Relaxed structures: Cd3Zn2S5

In Cd3Zn2S5, every Zn atom was replaced by Be or Mg. Each began in the structure of Cd3Zn2S5, and the atoms and the lattice relaxed within its symmetry.

Cd3Zn2S5 (R3m), relaxed in PBE (Quantum ESPRESSO):
{"group": "R3m", "cell": {"a": 4.046, "c": 50.053}, "sites": [["Cd", "3a", 0, 0, 0.0025], ["Cd", "3a", 0, 0, 0.5986], ["Cd", "3a", 0, 0, 0.8006], ["S", "3a", 0, 0, 0.0536], ["S", "3a", 0, 0, 0.2459], ["S", "3a", 0, 0, 0.4478], ["S", "3a", 0, 0, 0.6495], ["S", "3a", 0, 0, 0.8517], ["Zn", "3a", 0, 0, 0.199], ["Zn", "3a", 0, 0, 0.4009]]}

Cd3Mg2S5 (R3m), relaxed in PBE (Quantum ESPRESSO):
{"group": "R3m", "cell": {"a": 4.132, "c": 50.503}, "sites": [["Cd", "3a", 0, 0, 0.1997], ["Cd", "3a", 0, 0, 0.4008], ["Cd", "3a", 0, 0, 0.9987], ["Mg", "3a", 0, 0, 0.5999], ["Mg", "3a", 0, 0, 0.8009], ["S", "3a", 0, 0, 0.1488], ["S", "3a", 0, 0, 0.3501], ["S", "3a", 0, 0, 0.5511], ["S", "3a", 0, 0, 0.7522], ["S", "3a", 0, 0, 0.9478]]}
